Ca2ScSbO6 (Fm-3m)

This crystal was modelled from Sr2ScBiO6 (Fm-3m) by replacing Sr by Ca, then replacing Bi by Sb.

Method
The geometry is from HSE06 (VASP, 520 eV cutoff) under symmetry constraints. Single-point runs followed with LAK (VASP). Values from r2SCAN (VASP) and the machine-learned potential SevenNet-0 follow a separate relaxation.

Computing times, on virtual CPUs of a shared Intel Xeon server
Method | k-points | One run
HSE06 (VASP) | 3×3×3 | 7.4 min on 8 CPUs
r2SCAN (VASP) | 5×5×5 | 3.5 min on 1 CPU
LAK (VASP) | 5×5×5 | 4.1 min on 1 CPU
MS-PBEl (VASP) | 5×5×5 | 1.8 min on 1 CPU
DD-RSH-CAM (VASP) | 3×3×3 | 6.7 min on 4 CPUs
G0W0@r2SCAN (VASP) | 4×4×4 | 59 min on 16 CPUs
QSGW (VASP) | 2×2×2 | 39 min on 8 CPUs
G0W0+BSE (VASP) | 5×5×5 | 11 min on 16 CPUs
SevenNet-0 | n/a | under 1 s on 1 CPU
One run is the wall time to compute the 10-atom cell from scratch, at fixed geometry with those k-points, plus any analysis of its bands, orbitals and charges, which differs between methods. One run of DD-RSH-CAM (VASP) leaves out the run for its permittivity. Semilocal runs correct the energies, forces and stresses of HSE06 (VASP) for a coarse k-mesh, and a single run's time leaves them out. The time of a method with +BSE in its name includes its semilocal bands and screening, but not the run whose gap it borrows.

A machine-learned potential finds that this structure, once disturbed, distorts and gains at least 129 meV per atom. Spin-orbit coupling is left out of the properties listed below, though the crystal holds Sb. The HSE06 k-mesh is coarse, which can put its gap about 0.05 eV off.

Structure
The crystal is cubic (Fm-3m). Its primitive cell in extended XYZ format, in Å:
10
Lattice="0 3.9888 3.9888 3.9888 0 3.9888 3.9888 3.9888 0" pbc="T T T"
O 1.948 3.989 3.989
O 6.029 3.989 3.989
O 3.989 1.948 3.989
O 3.989 6.029 3.989
O 3.989 3.989 1.948
O 3.989 3.989 6.029
Sc 3.989 3.989 3.989
Ca 1.994 1.994 1.994
Ca 5.983 5.983 5.983
Sb 0 0 0

Sc has 6 O at 2.04 Å; Sb has 6 O at 1.95 Å.

Stability
At 0 K, SevenNet-0 finds it unstable, with imaginary vibration at the zone centre (down to 220i cm⁻¹).

Properties
Property | HSE06 | r2SCAN | SevenNet-0 | LAK
Band gap (eV) | 5.59 | 4.68 | n/a | 4.94
Formation energy (eV/atom) | −2.711 | −2.890 | −2.629 | n/a
Volume per atom (Å³) | 12.69 | 12.72 | 13.04 | n/a
Harmonic-mean electron mass (m_e) | n/a | 0.402 | n/a | n/a

In HSE06 the gap is direct; the valence edge is mainly O p. QSGW tends to overestimate gaps. The self-consistent QSGW in the program VASP gives a band gap of 6.96 eV. Excitons were added by the Bethe-Salpeter equation (G0W0+BSE, in VASP), on r2SCAN bands moved rigidly to the gap of G0W0@r2SCAN. The equation's k-mesh and limited bands can put its refractive index 5% off, or 10% near the absorption edge. Too narrow a borrowed gap puts the excitons too low by as much, and an index too high. In G0W0+BSE, the mean refractive index at 589 nm is 1.98.

Experiment
A sample of this composition has been made, with a cell that fits P21/c (Faik et al., 2012).